Relaxed structures: Mn3N2

In Mn3N2, every Mn atom was replaced by Fe, Co or Zn. Each began in the structure of Mn3N2, and the atoms and the lattice relaxed within its symmetry.

Mn3N2 (I4/mmm), spin-polarized, relaxed in PBEsol (VASP):
{"group": "I4/mmm", "cell": {"a": 2.796, "c": 11.869}, "sites": [["Mn", "2a", 0, 0, 0], ["Mn", "4e", 0, 0, 0.3212], ["N", "4e", 0, 0, 0.1566]]}

Zn3N2 (I4/mmm), held on the lattice of Mn3N2, relaxed in PBEsol (VASP):
{"group": "I4/mmm", "cell": {"a": 2.796, "c": 11.869}, "sites": [["N", "4e", 0, 0, 0.1526], ["Zn", "2a", 0, 0, 0], ["Zn", "4e", 0, 0, 0.3328]]}
